TlSrSCl (R3m)

This crystal was modelled from KSrSCl (R3m) by replacing K by Tl.

How was it computed?
r2SCAN: meta-GGA DFT (VASP), gave the structure
HSE06: hybrid DFT (VASP), at the r2SCAN geometry

Computing times, on virtual CPUs of a shared AMD EPYC server
Method | k-points | One run
r2SCAN (VASP) | 7×7×7 | not given
MS2 (GPAW) | 7×7×7 | 10 min on 2 CPUs
TASK (GPAW) | 7×7×7 | 4 min on 2 CPUs
RS-DDH (VASP) | 4×4×4 | not given
HSE06 (VASP) | 4×4×4 | not given
RPA@r2SCAN (VASP) | n/a | not given
One run is the wall time to compute the 4-atom cell from scratch, at fixed geometry with those k-points, plus any analysis of its bands, orbitals and charges, which differs between methods. One run of RS-DDH (VASP) leaves out the run for its permittivity. Semilocal runs correct the energies, forces and stresses of HSE06 (VASP) for a coarse k-mesh, and a single run's time leaves them out. The RPA's time for a cell covers about twenty starts of its program, on the primitive cell and several k-meshes, which count as one run.

Spin-orbit coupling is left out of the properties listed below, though the crystal holds Tl. The formation energy's elemental references include the S8 molecule. For the thermal conductivity, force constants were fitted to randomly displaced supercells, with k-meshes of their own, for the phonons' Boltzmann equation with three-phonon, four-phonon and isotope scattering. The crystal is perfect, ordered and at its 0 K volume, and conduction and scattering by electrons are left out. With r2SCAN or PBEsol, half of about 90 measured crystals came within a fifth and nine in ten within a factor of 2, not counting the softest and most anharmonic, for which no value is given. Heat that tunnels between modes is added, by Wigner's formula. Where no program gave Born charges under r2SCAN, PBEsol's were used, which in eleven tests changed a value by up to 4%. A learned potential lacks long-range dipole forces, and is typically 10 to 25% from DFT. The HSE06 k-mesh is coarse, which can put its gap about 0.05 eV off.

Where are the atoms?
The crystal is trigonal (R3m). Its primitive cell in fractional coordinates:
a, b, c = 4.294, 4.294, 8.203 Å; α, β, γ = 105.17°, 90°, 60°
S 0.2469 0.5063 0.2594
Cl 0.7764 0.4473 0.6709
Tl 0.9895 0.0209 0.0314
Sr 0.512 0.9759 0.4639

What does the calculation predict?
Method | Band gap (eV) | Formation energy (eV/atom) | Volume per atom (Å³) | Mean lattice thermal conductivity at 300 K (W/(m K))
r2SCAN | 3.10 | −1.825 | 31.21 | 1.46
HSE06 | 3.49 | n/a | n/a | n/a

In r2SCAN the valence edge is mainly S p and Tl s. Local-orbital LDA in the program SIESTA disagrees on the volume per atom, giving 28.31 Å³.

What is known of its stability?
At 0 K, r2SCAN finds no imaginary vibration at the zone centre. The RPA's numerical error is about 5 meV per atom in a crystal with a clear gap and 15 in one without, or at times three times that, so it doesn't resolve smaller differences. In RPA@r2SCAN (VASP), at the r2SCAN geometry, this crystal's formation energy from the elements is −1.854 eV/atom.